Relaxed structures: LiF

In LiF, a fraction x of the F atoms was replaced by Cl. Every composition used one cell of 8 atoms with 4 of these sites, and the atoms and the lattice relaxed.

LiF (Fm-3m), relaxed in LDA (GPAW):
{"group": "Fm-3m", "cell": {"a": 3.946}, "sites": [["F", "4b", 0, 0, 0.5], ["Li", "4a", 0, 0, 0]]}

Li4ClF3 (Pm-3m), unstable to distortion according to a learned potential, relaxed in PBEsol (VASP):
{"group": "Pm-3m", "cell": {"a": 4.38}, "sites": [["Cl", "1b", 0.5, 0.5, 0.5], ["F", "3d", 0, 0, 0.5], ["Li", "1a", 0, 0, 0], ["Li", "3c", 0, 0.5, 0.5]]}

Li4ClF3 (Pm-3m), unstable to distortion according to a learned potential, relaxed in LDA (GPAW):
{"group": "Pm-3m", "cell": {"a": 4.311}, "sites": [["Cl", "1b", 0.5, 0.5, 0.5], ["F", "3d", 0, 0, 0.5], ["Li", "1a", 0, 0, 0], ["Li", "3c", 0, 0.5, 0.5]]}

Li2ClF (P4/mmm), relaxed in PBEsol (VASP):
{"group": "P4/mmm", "cell": {"a": 3.32, "c": 4.593}, "sites": [["Cl", "1b", 0, 0, 0.5], ["F", "1c", 0.5, 0.5, 0], ["Li", "1a", 0, 0, 0], ["Li", "1d", 0.5, 0.5, 0.5]]}

Li2ClF (P4/mmm), relaxed in LDA (GPAW):
{"group": "P4/mmm", "cell": {"a": 3.269, "c": 4.521}, "sites": [["Cl", "1b", 0, 0, 0.5], ["F", "1c", 0.5, 0.5, 0], ["Li", "1a", 0, 0, 0], ["Li", "1d", 0.5, 0.5, 0.5]]}

Li4Cl3F (Pm-3m), unstable to distortion according to a learned potential, relaxed in PBEsol (VASP):
{"group": "Pm-3m", "cell": {"a": 4.882}, "sites": [["Cl", "3c", 0, 0.5, 0.5], ["F", "1a", 0, 0, 0], ["Li", "1b", 0.5, 0.5, 0.5], ["Li", "3d", 0, 0, 0.5]]}

Li4Cl3F (Pm-3m), unstable to distortion according to a learned potential, relaxed in LDA (GPAW):
{"group": "Pm-3m", "cell": {"a": 4.809}, "sites": [["Cl", "3c", 0, 0.5, 0.5], ["F", "1a", 0, 0, 0], ["Li", "1b", 0.5, 0.5, 0.5], ["Li", "3d", 0, 0, 0.5]]}

LiCl (Fm-3m), relaxed in LDA (GPAW):
{"group": "Fm-3m", "cell": {"a": 4.988}, "sites": [["Cl", "4b", 0, 0, 0.5], ["Li", "4a", 0, 0, 0]]}
